Relaxed structures from a DFT study of interstitial Cl in InSe (R3m)

They can include metastable forms and reference structures, such as a clean host or a free molecule. Learned potentials proposed many of the starting structures, and made any amorphous part.

A periodic cell (ClIn24Se24, charge -1), relaxed in r2SCAN+rVV10:
49
Lattice="-8.0384 2.3205 -8.4174 -2.0096 -8.1217 -8.4174 -10.048 1.1602 8.4174" pbc="T T T"
In -9.963 -5.735 -14.062
Se -9.916 -3.491 -12.663
Se -10.115 -5.835 -9.847
Se -5.965 -5.795 -9.688
Se -12.013 -2.297 -9.725
Se -7.994 -2.318 -9.705
In -8.114 -4.714 -8.463
In -16.078 -4.63 -8.458
In -12.008 -4.628 -8.456
In -9.983 -1.156 -8.455
Cl -6.009 -3.468 -7.009
In -16.078 -4.621 -5.658
In -12.004 -4.62 -5.664
In -9.977 -1.161 -5.674
In -14.014 -1.12 -5.67
In -8.12 -4.711 -5.626
In -3.868 -4.675 -5.625
In -5.988 -1.009 -5.603
Se -14.038 -5.766 -4.418
Se -5.982 -5.806 -4.39
Se -16.018 -2.285 -4.409
Se -12.014 -2.292 -4.398
Se -8.007 -2.313 -4.378
Se -3.954 -2.284 -4.386
Se -14.031 1.195 -4.401
Se -9.977 1.177 -4.424
Se -10.122 -5.837 -4.265
Se -5.989 1.293 -4.248
Se -11.955 -4.652 -1.427
Se -16.036 2.417 -1.424
Se -7.984 -4.611 -1.292
Se -10.016 -1.157 -1.296
Se -14.038 -1.125 -1.271
Se -5.988 -1.132 -1.303
Se -1.934 -1.138 -1.282
Se -12.034 2.352 -1.287
In -11.968 -6.91 -0.047
In -13.914 -3.503 -0.029
In -10.033 -3.489 -0.042
In -5.973 -3.451 -0.033
In -12.031 0.017 -0.035
In -8.014 0.037 -0.047
In -3.96 0.017 -0.029
In -16.062 0.154 -0.014
In -12.026 0.019 2.743
In -3.966 0.026 2.75
In -10.031 -3.481 2.759
In -8.012 0.046 2.752
Se -10.003 -1.151 4.01

A periodic cell (ClIn24Se24, charge +1), relaxed in r2SCAN+rVV10:
49
Lattice="-8.0384 2.3205 -8.4174 -2.0096 -8.1217 -8.4174 -10.048 1.1602 8.4174" pbc="T T T"
In -9.997 -5.779 -13.915
Se -10.056 -3.409 -12.754
Se -6.068 -5.789 -9.754
Se -10.061 -5.743 -9.761
Se -12.066 -2.304 -9.708
Se -8.095 -2.298 -9.712
In -12.11 -4.653 -8.476
In -16.059 -4.64 -8.487
In -8.05 -4.608 -8.452
In -6.074 -1.148 -8.447
In -19.913 -4.528 -8.261
In -10.081 -1.404 -8.24
In -18.108 -1.352 -5.793
In -16.064 -4.659 -5.697
In -12.098 -4.666 -5.681
In -8.023 -4.608 -5.659
In -4.025 -4.643 -5.692
In -14.1 -1.157 -5.661
In -6.068 -1.149 -5.661
In -12.086 2.336 -5.562
In -10.071 -1.26 -5.476
Se -4.027 -2.313 -4.453
Se -14.091 -5.85 -4.419
Se -10.046 -5.795 -4.424
Se -6.019 -5.768 -4.361
Se -16.105 -2.34 -4.405
Se -10.058 1.146 -4.363
Se -12.16 -2.384 -4.326
Se -7.989 -2.348 -4.286
Se -14.108 1.148 -4.347
Se -5.964 1.14 -4.329
Se -12.107 -4.702 -1.357
Se -8.014 -4.649 -1.37
Se -14.184 -1.188 -1.393
Se -10.093 -1.176 -1.359
Se -6.039 -1.18 -1.394
Se -12.076 2.362 -1.427
Se -16.099 2.342 -1.288
Se -2.044 -1.174 -0.64
In -10.066 -3.53 -0.157
In -12.163 0.026 -0.214
In -8.058 0.017 -0.179
In -14.085 -3.487 -0.07
In -6.054 -3.468 -0.039
In -4.294 0.13 0.06
In -12.227 0.073 2.545
In -7.841 0.114 2.599
Se -10.026 -1.141 3.469
Cl -11.092 -0.557 5.674

A periodic cell (ClIn24Se24, atomic moments summing to 0.7 μB), relaxed in r2SCAN+rVV10:
49
Lattice="-8.0384 2.3205 -8.4174 -2.0096 -8.1217 -8.4174 -10.048 1.1602 8.4174" pbc="T T T"
In -9.999 -5.761 -13.959
Se -10.013 -3.395 -12.791
Se -10.062 -5.708 -9.779
Se -6.11 -5.8 -9.689
Se -12.067 -2.284 -9.678
Se -8.113 -2.27 -9.693
In -16.078 -4.659 -8.484
In -4.059 -4.66 -8.479
In -12.108 -4.642 -8.478
In -8.074 -4.569 -8.429
In -6.085 -1.138 -8.443
In -20.033 -4.571 -8.305
In -10.093 -1.268 -8.264
In -18.07 -1.424 -5.907
In -16.036 -4.687 -5.701
In -12.08 -4.674 -5.686
In -4.002 -4.637 -5.69
In -14.101 -1.157 -5.66
In -6.044 -1.16 -5.658
In -8.022 -4.598 -5.634
In -10.063 -1.224 -5.507
In -12.129 2.365 -5.42
Se -14.062 -5.872 -4.428
Se -10.04 -5.832 -4.442
Se -16.101 -2.37 -4.431
Se -12.137 -2.379 -4.352
Se -4.002 -2.313 -4.447
Se -5.97 1.146 -4.358
Se -10.039 1.165 -4.354
Se -5.997 -5.703 -4.309
Se -7.997 -2.318 -4.29
Se -14.165 1.126 -4.309
Se -12.171 -4.728 -1.397
Se -7.998 -4.677 -1.389
Se -14.177 -1.188 -1.354
Se -10.1 -1.187 -1.357
Se -5.986 -1.156 -1.366
Se -12.074 2.331 -1.392
Se -16.124 2.349 -1.278
Se -2.22 -1.066 -0.588
In -10.097 -3.587 -0.241
In -12.148 0 -0.151
In -8.04 0.033 -0.242
In -6.073 -3.449 -0.041
In -4.37 0.181 0.248
In -7.804 0.099 2.513
In -12.111 0.002 2.615
Se -9.888 -1.261 3.323
Cl -11.019 -0.594 5.629

A periodic cell (ClIn24Se24, charge +1), relaxed in r2SCAN+rVV10:
49
Lattice="-8.0384 2.3205 -8.4174 -2.0096 -8.1217 -8.4174 -10.048 1.1602 8.4174" pbc="T T T"
Cl -9.73 -5.807 -15.324
In -10.029 -5.788 -12.627
Se -10.045 -3.208 -12.572
Se -6.009 -5.771 -9.753
Se -12.088 -2.299 -9.771
Se -10.052 -5.785 -9.709
Se -8.024 -2.278 -9.749
In -16.13 -4.628 -8.487
In -12.141 -4.598 -8.498
In -7.989 -4.585 -8.479
In -10.063 -1.159 -8.496
In -4.007 -4.676 -5.685
In -16.131 -4.623 -5.691
In -12.068 -4.616 -5.722
In -8.031 -4.613 -5.693
In -14.077 -1.168 -5.708
In -10.041 -1.138 -5.71
In -6.057 -1.077 -5.694
Se -14.067 -5.786 -4.47
Se -10.054 -5.777 -4.464
Se -4.045 -2.321 -4.504
Se -14.053 1.174 -4.492
Se -6.033 -5.795 -4.423
Se -16.084 -2.31 -4.411
Se -12.055 -2.308 -4.45
Se -8.036 -2.289 -4.433
Se -10.259 1.055 -4.226
Se -5.777 1.041 -4.111
Se -15.929 2.258 -1.582
Se -12.067 -4.457 -1.526
Se -2.174 -1.24 -1.512
Se -10.062 -1.178 -1.351
Se -8.082 -4.638 -1.342
Se -14.099 -1.151 -1.301
Se -6.036 -1.174 -1.325
Se -12.094 2.336 -1.349
In -10.079 -3.486 -0.052
In -6.065 -3.497 -0.062
In -8.062 -0.059 -0.073
In -12.061 0.014 -0.087
In -4.027 0.024 -0.086
In -16.088 0.08 -0.058
In -14.056 -3.476 -0.047
In -10.06 -3.501 2.738
In -12.063 0.008 2.687
In -8.038 0.02 2.7
In -3.988 0.033 2.695
Se -10.038 -1.14 3.959
In -10.06 1.171 7.455

A periodic cell (ClIn24Se24, charge +1), relaxed in r2SCAN+rVV10:
49
Lattice="-8.0384 2.3205 -8.4174 -2.0096 -8.1217 -8.4174 -10.048 1.1602 8.4174" pbc="T T T"
In -10.048 -5.799 -14.079
Se -10.063 -3.475 -12.817
Se -14.064 -5.624 -9.94
Se -10.083 -5.789 -9.751
Se -6.071 -5.779 -9.713
Se -12.085 -2.358 -9.711
Se -8.057 -2.332 -9.738
In -16.053 -4.642 -8.468
In -10.068 -1.229 -8.461
In -12.083 -4.68 -8.435
In -8.09 -4.639 -8.444
In -16.057 -4.66 -5.688
In -8.068 -4.619 -5.668
In -4.011 -4.601 -5.674
In -14.096 -1.15 -5.698
In -5.989 -1.174 -5.687
In -10.05 -1.137 -5.688
In -12.073 -4.673 -5.64
Se -16.132 -2.307 -4.477
Se -6.038 -5.782 -4.442
Se -12.059 -2.299 -4.442
Se -8.052 -2.296 -4.427
Se -14.089 1.183 -4.445
Se -10.056 1.174 -4.415
Se -6.01 1.151 -4.429
Se -10.055 -5.775 -4.348
Se -14.079 -5.519 -4.122
Se -4.284 -2.466 -4.107
Se -14.254 -1.271 -1.558
Se -9.945 -1.203 -1.456
Se -12.059 -4.62 -1.308
Se -8.072 -4.627 -1.303
Se -2.014 -1.153 -1.27
Se -6.089 -1.127 -1.3
Se -16.057 2.311 -1.301
In -12.126 0.01 -0.917
In -14.08 -3.46 -0.051
In -6.051 -3.466 -0.055
In -16.075 -0.029 -0.058
In -11.999 -6.925 -0.031
In -10.072 -3.448 -0.041
In -4.096 0.037 -0.041
In -8.089 0.052 -0.023
Cl -12.474 0.147 1.539
In -10.113 -3.444 2.729
In -4.024 0.018 2.735
In -8.089 0.065 2.762
Se -9.875 -1.254 4.216
In -12.115 0.02 4.259

A periodic cell (ClIn64Se64, charge -1), relaxed in r2SCAN+rVV10:
129
Lattice="-16.0767 0 0 -8.0384 -13.9229 0 -8.0384 -4.641 16.8348" pbc="T T T"
In -24.11 -13.92 2.758
In -20.099 -13.921 2.757
In -16.076 -13.921 2.768
In -12.057 -13.921 2.767
In -22.106 -10.444 2.757
In -18.09 -10.444 2.778
In -14.065 -10.438 2.775
In -10.043 -10.444 2.778
In -20.096 -6.96 2.768
In -16.072 -6.961 2.775
In -12.059 -6.962 2.777
In -8.038 -6.961 2.768
In -18.085 -3.481 2.767
In -14.067 -3.474 2.778
In -10.048 -3.48 2.768
In -6.028 -3.479 2.768
Se -20.107 -11.608 4.033
Se -16.075 -11.603 4.04
Se -12.057 -11.604 4.042
Se -8.029 -11.608 4.036
Se -18.087 -8.119 4.039
Se -10.046 -8.121 4.041
Se -6.028 -8.125 4.035
Se -16.078 -4.639 4.042
Se -12.056 -4.639 4.041
Se -8.038 -4.64 4.04
Se -4.018 -4.64 4.04
Se -10.051 -1.157 4.034
Se -6.028 -1.159 4.04
Se -2.005 -1.158 4.032
Se -14.067 -1.149 4.036
Se -14.067 -8.122 4.052
Se -18.17 -10.488 7.004
Se -9.969 -10.484 7.008
Se -14.071 -3.389 7.01
Se -16.089 -13.921 7.148
Se -20.105 -6.97 7.146
Se -10.06 -3.469 7.15
Se -6.03 -3.479 7.148
Se -24.126 -13.924 7.166
Se -20.098 -13.925 7.163
Se -12.046 -13.92 7.155
Se -14.069 -10.46 7.153
Se -22.11 -10.436 7.163
Se -16.094 -6.952 7.153
Se -12.045 -6.952 7.156
Se -8.04 -6.97 7.151
Se -18.078 -3.472 7.154
In -28.128 -16.24 8.414
In -16.087 -16.238 8.411
In -22.112 -12.761 8.416
In -14.069 -12.755 8.411
In -18.094 -12.725 8.401
In -10.046 -12.719 8.412
In -20.068 -9.302 8.402
In -16.192 -9.348 8.39
In -11.947 -9.346 8.391
In -8.07 -9.3 8.41
In -18.084 -5.808 8.41
In -10.058 -5.8 8.413
In -6.032 -5.807 8.411
In -14.071 -5.67 8.395
In -16.043 -2.333 8.412
In -12.096 -2.334 8.409
Cl -14.073 -8.122 9.816
In -24.086 -16.256 11.209
In -20.13 -16.255 11.206
In -28.126 -16.236 11.196
In -16.084 -16.235 11.192
In -22.109 -12.759 11.198
In -14.069 -12.751 11.193
In -26.123 -12.725 11.209
In -18.093 -12.722 11.198
In -24.147 -9.295 11.206
In -20.066 -9.302 11.199
In -16.19 -9.349 11.22
In -11.947 -9.343 11.22
In -22.104 -5.805 11.192
In -18.078 -5.806 11.193
In -10.06 -5.803 11.195
In -14.076 -5.671 11.225
Se -20.092 -13.922 12.446
Se -22.107 -10.431 12.447
Se -24.121 -13.923 12.454
Se -16.089 -13.917 12.455
Se -12.053 -13.919 12.461
Se -14.068 -10.461 12.461
Se -20.099 -6.97 12.454
Se -16.098 -6.956 12.463
Se -8.036 -6.961 12.458
Se -12.046 -6.949 12.46
Se -18.083 -3.476 12.46
Se -10.053 -3.472 12.457
Se -6.03 -3.477 12.457
Se -22.107 -17.303 12.604
Se -26.041 -10.488 12.603
Se -18.174 -10.491 12.603
Se -28.134 -16.243 15.54
Se -16.077 -16.243 15.542
Se -22.106 -12.762 15.548
Se -14.068 -12.764 15.545
Se -16.077 -9.282 15.542
Se -12.061 -9.281 15.544
Se -22.106 -5.802 15.543
Se -18.088 -5.802 15.545
Se -14.069 -5.804 15.544
Se -10.048 -5.801 15.544
Se -24.123 -16.24 15.561
Se -20.091 -16.24 15.561
Se -26.126 -12.771 15.561
Se -18.088 -12.77 15.561
Se -24.109 -9.279 15.561
Se -20.102 -9.28 15.561
In -26.135 -15.088 16.831
In -22.106 -15.081 16.822
In -18.079 -15.088 16.83
In -14.067 -15.083 16.81
In -24.114 -11.604 16.823
In -20.098 -11.603 16.824
In -16.075 -11.6 16.816
In -12.061 -11.6 16.816
In -22.105 -8.113 16.83
In -18.083 -8.121 16.816
In -14.069 -8.122 16.815
In -10.052 -8.12 16.815
In -20.096 -4.64 16.81
In -16.077 -4.644 16.816
In -12.059 -4.645 16.815
In -8.039 -4.641 16.81

A periodic cell (ClIn64Se64, charge +1), relaxed in r2SCAN+rVV10:
129
Lattice="-16.0767 0 0 -8.0384 -13.9229 0 -8.0384 -4.641 16.8348" pbc="T T T"
Cl -11.849 -6.959 1.547
In -24.125 -13.926 2.74
In -20.095 -13.915 2.75
In -16.064 -13.926 2.749
In -22.094 -10.448 2.748
In -18.09 -10.445 2.746
In -20.091 -6.95 2.744
In -12.057 -13.935 2.757
In -14.045 -10.432 2.765
In -10.057 -10.411 2.769
In -8.062 -6.968 2.77
In -16.057 -6.945 2.762
In -18.101 -3.471 2.756
In -14.061 -3.503 2.771
In -10.057 -3.498 2.771
In -6.018 -3.475 2.759
Se -20.091 -11.603 4.032
Se -16.07 -11.602 4.008
Se -12.05 -11.603 4.026
Se -8.039 -11.608 4.004
Se -18.082 -8.116 4.005
Se -6.017 -8.119 4.006
Se -16.082 -4.635 4.031
Se -8.04 -4.645 4.025
Se -4.019 -4.642 4.036
Se -14.075 -1.16 4.005
Se -10.04 -1.156 4.011
Se -6.027 -1.161 4.037
Se -2.008 -1.158 4.033
In -12.036 -6.962 4.245
Se -9.801 -8.263 4.317
Se -14.279 -8.242 4.258
Se -12.058 -4.378 4.287
Se -24.122 -13.928 7.113
Se -20.098 -13.929 7.103
Se -16.07 -13.929 7.116
Se -12.056 -13.935 7.117
Se -14.072 -10.464 7.13
Se -10.043 -10.47 7.141
Se -22.112 -10.441 7.104
Se -18.085 -10.442 7.107
Se -20.096 -6.955 7.114
Se -16.099 -6.957 7.13
Se -8.014 -6.952 7.141
Se -18.095 -3.478 7.119
Se -14.086 -3.465 7.139
Se -10.03 -3.468 7.135
Se -6.02 -3.478 7.117
Se -12.058 -6.962 7.193
In -24.141 -16.233 8.404
In -20.094 -16.234 8.393
In -16.051 -16.237 8.403
In -26.128 -12.793 8.406
In -22.108 -12.764 8.371
In -18.087 -12.767 8.371
In -14.061 -12.787 8.398
In -12.059 -9.359 8.417
In -24.107 -9.287 8.396
In -20.099 -9.28 8.371
In -16.084 -9.288 8.391
In -22.082 -5.784 8.406
In -18.105 -5.788 8.401
In -14.136 -5.765 8.415
In -9.982 -5.763 8.419
In -4.019 -2.321 8.406
In -28.132 -16.243 11.195
In -24.127 -16.247 11.182
In -20.094 -16.25 11.175
In -16.059 -16.25 11.182
In -26.133 -12.773 11.185
In -22.114 -12.767 11.153
In -18.076 -12.769 11.152
In -14.051 -12.771 11.178
In -24.119 -9.276 11.178
In -20.097 -9.27 11.153
In -16.066 -9.277 11.174
In -12.059 -9.28 11.201
In -22.101 -5.785 11.185
In -18.086 -5.786 11.18
In -14.067 -5.802 11.199
In -10.047 -5.8 11.203
Se -24.116 -13.926 12.439
Se -20.096 -13.916 12.427
Se -16.067 -13.925 12.43
Se -22.098 -10.446 12.429
Se -18.09 -10.444 12.422
Se -20.093 -6.955 12.435
Se -12.056 -13.924 12.473
Se -14.069 -10.449 12.453
Se -10.045 -10.445 12.45
Se -16.081 -6.962 12.452
Se -12.057 -6.961 12.459
Se -8.032 -6.96 12.454
Se -18.086 -3.48 12.472
Se -14.068 -3.477 12.45
Se -10.044 -3.474 12.451
Se -6.025 -3.479 12.475
Se -17.923 -12.857 15.322
Se -22.258 -12.848 15.374
Se -20.102 -9.099 15.353
Se -28.135 -16.244 15.509
Se -24.107 -16.243 15.545
Se -20.093 -16.237 15.55
Se -26.121 -12.758 15.549
Se -14.073 -12.757 15.55
Se -24.118 -9.279 15.541
Se -12.064 -9.274 15.522
Se -14.066 -5.806 15.525
Se -10.058 -5.804 15.521
Se -16.089 -16.238 15.55
Se -16.089 -9.291 15.558
Se -22.111 -5.812 15.554
Se -18.086 -5.81 15.553
In -20.085 -11.601 15.902
In -28.137 -18.55 16.803
In -30.133 -15.09 16.801
In -26.136 -15.092 16.8
In -22.098 -15.084 16.816
In -18.094 -15.058 16.813
In -24.115 -11.589 16.813
In -16.098 -11.612 16.816
In -12.06 -11.589 16.802
In -22.109 -8.136 16.818
In -18.097 -8.133 16.821
In -14.063 -8.117 16.809
In -10.063 -8.115 16.805
In -12.061 -4.651 16.806
In -16.069 -4.646 16.806
In -8.052 -4.643 16.799

A periodic cell (ClIn64Se64, atomic moments summing to 0.7 μB), relaxed in r2SCAN+rVV10:
129
Lattice="-16.0767 0 0 -8.0384 -13.9229 0 -8.0384 -4.641 16.8348" pbc="T T T"
In -10.086 -10.453 0.023
In -12.083 -6.955 0.001
In -16.095 -6.94 0.022
In -14.108 -3.467 0.029
In -6.044 -3.457 0.013
In -12.094 -0.005 0.01
In -24.051 -13.855 0.149
In -18.123 -3.594 0.157
In -12.38 -13.742 0.258
In -20.116 -13.927 2.791
In -16.114 -13.918 2.776
In -22.131 -10.444 2.778
In -18.106 -10.436 2.754
In -14.092 -10.421 2.785
In -10.071 -10.448 2.813
In -20.116 -6.953 2.784
In -16.09 -6.95 2.804
In -12.082 -6.956 2.786
In -8.051 -6.959 2.77
In -14.097 -3.468 2.819
In -10.069 -3.47 2.772
In -6.038 -3.468 2.804
In -24.082 -13.889 2.911
In -18.109 -3.537 2.919
In -12.185 -13.859 3.003
Se -20.108 -11.595 4.034
Se -16.104 -11.594 4.037
Se -18.107 -8.127 4.042
Se -10.061 -8.108 4.043
Se -6.048 -8.123 4.042
Se -12.068 -4.636 4.049
Se -8.062 -4.642 4.035
Se -8.052 -11.548 4.124
Se -14.086 -8.112 4.068
Se -16.06 -4.661 4.139
Se -4.085 -4.67 4.125
Se -14.044 -1.172 4.135
Se -10.071 -1.16 4.056
Se -6.149 -1.19 4.149
Se -2.048 -1.143 4.066
Se -12.098 -11.501 4.156
Se -22.023 -10.499 7.04
Se -10.104 -10.491 7.05
Se -20.012 -7.011 7.049
Se -6.017 -3.422 7.05
Se -20.076 -13.932 7.121
Se -16.079 -13.917 7.149
Se -12.061 -13.931 7.148
Se -16.072 -6.985 7.139
Se -12.087 -6.985 7.066
Se -8.021 -6.978 7.135
Se -14.071 -3.49 7.139
Se -10.045 -3.459 7.061
Se -24.113 -13.933 7.152
Se -18.072 -10.457 7.154
Se -14.084 -10.451 7.157
Se -18.087 -3.492 7.164
In -24.097 -9.393 8.216
In -22.01 -5.772 8.224
In -10.089 -5.787 8.308
In -22.08 -12.778 8.391
In -18.087 -12.773 8.423
In -14.068 -12.77 8.421
In -10.051 -12.765 8.407
In -20.094 -9.29 8.39
In -16.081 -9.288 8.435
In -12.051 -9.282 8.377
In -18.072 -5.825 8.412
In -14.061 -5.819 8.392
In -16.07 -2.331 8.424
In -12.044 -2.331 8.379
In -8.038 -2.338 8.37
In -4.028 -2.326 8.416
In -24.069 -9.575 10.963
In -21.834 -5.694 10.971
In -10.094 -5.778 11.078
In -20.068 -16.258 11.162
In -16.069 -16.266 11.159
In -28.137 -16.24 11.206
In -24.099 -16.25 11.205
In -26.127 -12.767 11.196
In -22.064 -12.8 11.181
In -18.074 -12.777 11.207
In -14.058 -12.768 11.204
In -20.092 -9.288 11.182
In -16.065 -9.287 11.219
In -12.035 -9.28 11.165
In -18.036 -5.817 11.201
In -14.044 -5.819 11.176
Se -7.856 -7.072 11.715
Se -22.091 -10.478 12.445
Se -10.01 -10.427 12.433
Se -20.065 -6.964 12.449
Se -12.027 -6.965 12.43
Se -14.041 -3.494 12.443
Se -10.034 -3.507 12.422
Se -6.031 -3.521 12.44
Se -20.076 -13.958 12.469
Se -16.062 -13.955 12.459
Se -24.102 -13.919 12.452
Se -12.049 -13.927 12.478
Se -18.086 -10.451 12.47
Se -14.035 -10.443 12.462
Se -16.038 -6.965 12.484
Se -18.081 -3.489 12.458
Cl -8.974 -6.421 14.032
Se -18.138 -5.8 15.547
Se -16.123 -16.265 15.58
Se -28.173 -16.248 15.564
Se -24.144 -16.233 15.557
Se -20.15 -16.233 15.594
Se -18.115 -12.774 15.574
Se -14.091 -12.759 15.553
Se -26.144 -12.736 15.569
Se -22.139 -12.731 15.557
Se -24.164 -9.265 15.609
Se -20.138 -9.271 15.576
Se -16.087 -9.272 15.569
Se -12.067 -9.251 15.579
Se -22.155 -5.785 15.605
Se -14.107 -5.771 15.593
Se -10.243 -5.707 16.238
In -24.188 -18.557 16.823
In -26.16 -15.069 16.808
In -14.107 -15.079 16.824
In -22.154 -15.036 16.831
In -16.1 -11.601 16.823
In -12.09 -11.588 16.828
In -18.111 -8.116 16.823

A periodic cell (ClIn24Se24, charge +1), relaxed in HSE06:
49
Lattice="-8.0384 2.3205 -8.4174 -2.0096 -8.1217 -8.4174 -10.048 1.1602 8.4174" pbc="T T T"
Cl -9.763 -5.8 -15.333
In -10.035 -5.79 -12.643
Se -10.045 -3.213 -12.587
Se -12.087 -2.298 -9.755
Se -10.048 -5.783 -9.71
Se -6.01 -5.781 -9.737
Se -8.031 -2.277 -9.73
In -16.142 -4.628 -8.483
In -12.134 -4.601 -8.499
In -7.988 -4.588 -8.479
In -10.067 -1.152 -8.492
In -4.006 -4.667 -5.686
In -16.13 -4.622 -5.688
In -12.06 -4.618 -5.722
In -8.037 -4.614 -5.694
In -14.077 -1.159 -5.708
In -10.036 -1.134 -5.707
In -6.053 -1.085 -5.697
Se -14.064 -5.787 -4.485
Se -10.052 -5.783 -4.471
Se -12.054 -2.304 -4.472
Se -4.038 -2.313 -4.508
Se -14.054 1.178 -4.497
Se -6.032 -5.79 -4.444
Se -16.085 -2.308 -4.431
Se -8.033 -2.291 -4.449
Se -10.263 1.053 -4.221
Se -5.788 1.04 -4.134
Se -15.931 2.254 -1.576
Se -12.069 -4.459 -1.519
Se -2.168 -1.239 -1.511
Se -8.072 -4.64 -1.327
Se -14.095 -1.156 -1.281
Se -10.066 -1.189 -1.328
Se -6.031 -1.17 -1.309
Se -12.105 2.346 -1.33
In -10.074 -3.503 -0.052
In -6.061 -3.494 -0.06
In -8.062 -0.054 -0.076
In -12.061 0.018 -0.084
In -4.019 0.018 -0.08
In -16.089 0.079 -0.061
In -14.055 -3.486 -0.048
In -10.061 -3.493 2.737
In -12.06 0.009 2.688
In -8.037 0.02 2.698
In -3.989 0.031 2.701
Se -10.037 -1.134 3.952
In -10.055 1.169 7.456

A periodic cell (ClIn24Se24, net moment 1 μB), relaxed in HSE06:
49
Lattice="-8.0384 2.3205 -8.4174 -2.0096 -8.1217 -8.4174 -10.048 1.1602 8.4174" pbc="T T T"
In -9.998 -5.766 -13.966
Se -10.016 -3.404 -12.805
Se -10.06 -5.71 -9.765
Se -6.113 -5.8 -9.671
Se -12.075 -2.293 -9.666
Se -8.115 -2.277 -9.672
In -16.084 -4.651 -8.48
In -4.062 -4.658 -8.475
In -12.106 -4.647 -8.477
In -8.077 -4.574 -8.421
In -6.082 -1.147 -8.443
In -20.032 -4.565 -8.313
In -10.1 -1.272 -8.27
In -18.073 -1.421 -5.897
In -16.038 -4.688 -5.7
In -12.075 -4.665 -5.69
In -4.006 -4.642 -5.688
In -14.1 -1.154 -5.661
In -6.044 -1.155 -5.66
In -8.024 -4.602 -5.632
In -10.059 -1.229 -5.513
In -12.134 2.374 -5.43
Se -10.042 -5.83 -4.455
Se -4.01 -2.318 -4.461
Se -14.056 -5.859 -4.444
Se -16.098 -2.371 -4.447
Se -12.136 -2.372 -4.367
Se -5.971 1.147 -4.368
Se -10.047 1.167 -4.382
Se -6.002 -5.7 -4.315
Se -7.992 -2.323 -4.306
Se -14.156 1.128 -4.32
Se -12.169 -4.715 -1.381
Se -7.991 -4.676 -1.381
Se -5.995 -1.159 -1.355
Se -12.081 2.338 -1.375
Se -14.17 -1.188 -1.344
Se -10.097 -1.189 -1.326
Se -16.121 2.342 -1.257
Se -2.206 -1.073 -0.585
In -10.089 -3.593 -0.233
In -8.037 0.036 -0.23
In -12.152 0.006 -0.145
In -6.071 -3.451 -0.039
In -4.359 0.167 0.233
In -7.801 0.099 2.524
In -12.122 0.01 2.619
Se -9.897 -1.252 3.299
Cl -11.012 -0.594 5.619

A periodic cell (ClIn24Se24, charge -1), relaxed in HSE06:
49
Lattice="-8.0384 2.3205 -8.4174 -2.0096 -8.1217 -8.4174 -10.048 1.1602 8.4174" pbc="T T T"
In -9.963 -5.743 -14.067
Se -9.92 -3.491 -12.699
Se -10.111 -5.838 -9.815
Se -5.973 -5.8 -9.67
Se -12.021 -2.301 -9.699
Se -7.999 -2.305 -9.678
In -8.113 -4.706 -8.462
In -12.013 -4.633 -8.456
In -16.077 -4.627 -8.449
In -9.993 -1.155 -8.45
Cl -6.008 -3.464 -7.021
In -16.074 -4.617 -5.659
In -12.01 -4.622 -5.67
In -14.012 -1.124 -5.675
In -9.985 -1.149 -5.675
In -8.107 -4.698 -5.637
In -3.876 -4.672 -5.627
In -5.99 -1.013 -5.613
Se -14.039 -5.761 -4.436
Se -5.984 -5.817 -4.414
Se -16.011 -2.284 -4.429
Se -12.013 -2.295 -4.424
Se -8.016 -2.302 -4.403
Se -3.951 -2.279 -4.405
Se -14.028 1.187 -4.423
Se -9.978 1.182 -4.441
Se -10.107 -5.832 -4.311
Se -5.983 1.283 -4.28
Se -11.955 -4.647 -1.395
Se -16.039 2.417 -1.39
Se -7.986 -4.614 -1.267
Se -10.018 -1.158 -1.272
Se -14.022 -1.128 -1.25
Se -5.991 -1.132 -1.278
Se -1.938 -1.138 -1.257
Se -12.039 2.35 -1.263
In -11.977 -6.908 -0.039
In -13.922 -3.51 -0.025
In -10.03 -3.485 -0.035
In -5.979 -3.45 -0.03
In -12.027 0.019 -0.025
In -8.016 0.033 -0.041
In -3.964 0.018 -0.027
In -16.046 0.147 -0.016
In -8.006 0.039 2.747
In -3.966 0.019 2.746
In -10.024 -3.484 2.757
In -12.02 0.023 2.75
Se -9.998 -1.156 3.987

A periodic cell (ClIn24Se24, charge +1), relaxed in DD-RSH-CAM:
49
Lattice="-8.0384 2.3205 -8.4174 -2.0096 -8.1217 -8.4174 -10.048 1.1602 8.4174" pbc="T T T"
Cl -9.765 -5.799 -15.33
In -10.033 -5.791 -12.635
Se -10.045 -3.214 -12.585
Se -12.088 -2.298 -9.765
Se -10.048 -5.783 -9.717
Se -6.01 -5.781 -9.748
Se -8.03 -2.276 -9.74
In -16.141 -4.627 -8.491
In -12.136 -4.599 -8.506
In -7.986 -4.587 -8.487
In -10.067 -1.153 -8.501
In -4.007 -4.666 -5.679
In -16.129 -4.621 -5.681
In -12.06 -4.618 -5.713
In -8.036 -4.614 -5.684
In -14.078 -1.16 -5.699
In -10.036 -1.135 -5.699
In -6.054 -1.086 -5.69
Se -14.064 -5.787 -4.476
Se -10.052 -5.783 -4.461
Se -12.054 -2.304 -4.463
Se -4.039 -2.313 -4.499
Se -14.054 1.178 -4.489
Se -6.032 -5.791 -4.433
Se -16.085 -2.309 -4.42
Se -8.033 -2.291 -4.439
Se -10.261 1.053 -4.219
Se -5.787 1.041 -4.131
Se -15.932 2.255 -1.581
Se -12.069 -4.462 -1.524
Se -2.166 -1.238 -1.516
Se -8.072 -4.64 -1.339
Se -14.095 -1.156 -1.291
Se -10.066 -1.189 -1.338
Se -6.032 -1.171 -1.317
Se -12.106 2.347 -1.34
In -14.056 -3.485 -0.057
In -10.073 -3.503 -0.06
In -6.062 -3.495 -0.068
In -8.062 -0.056 -0.083
In -12.061 0.018 -0.093
In -4.019 0.019 -0.089
In -16.088 0.078 -0.069
In -10.059 -3.493 2.744
In -12.06 0.008 2.696
In -8.036 0.02 2.708
In -3.99 0.032 2.708
Se -10.037 -1.133 3.961
In -10.054 1.168 7.457
